Computed properties of CdTiCSe (Pmm2)

CdTiCSe was derived from CdSnCSe (Pmm2; itself made from ZnSnP2 by substitution) by replacing Sn by Ti.

The geometry is from PBE (VASP, 520 eV cutoff) under symmetry constraints. Values from the machine-learned potential SevenNet-l3i5 follow a separate relaxation.

Computing times, on virtual CPUs of a shared server
Method | k-points | One run
PBE (VASP) | 10×11×7 | 1.9 min on 1 CPU
SevenNet-l3i5 | n/a | under 1 s on 1 CPU
One run is the wall time to compute the 4-atom cell from scratch, at fixed geometry with those k-points, plus any analysis of its bands, orbitals and charges, which differs between methods.

The formation energy's elemental references include diamond-cubic C.

The crystal is orthorhombic (Pmm2). Its primitive cell in POSCAR format:
CdTiCSe
1.0
3.9675 0 0
0 3.5521 0
0 0 5.7287
C Se Cd Ti
1 1 1 1
Direct
0.5 0 0.7257
0 0.5 0.2972
0 0 0.9137
0.5 0.5 0.5635

Ti has 2 C at 2.00 and 2 Se at 2.50 Å.

At 0 K, SevenNet-l3i5 finds no imaginary vibration in a supercell of 64 atoms.

Property | PBE | SevenNet-l3i5
Formation energy (eV/atom) | −0.100 | −0.165
Volume per atom (Å³) | 20.18 | 20.26
Bulk modulus (GPa) | n/a | 82

It has no band gap in PBE.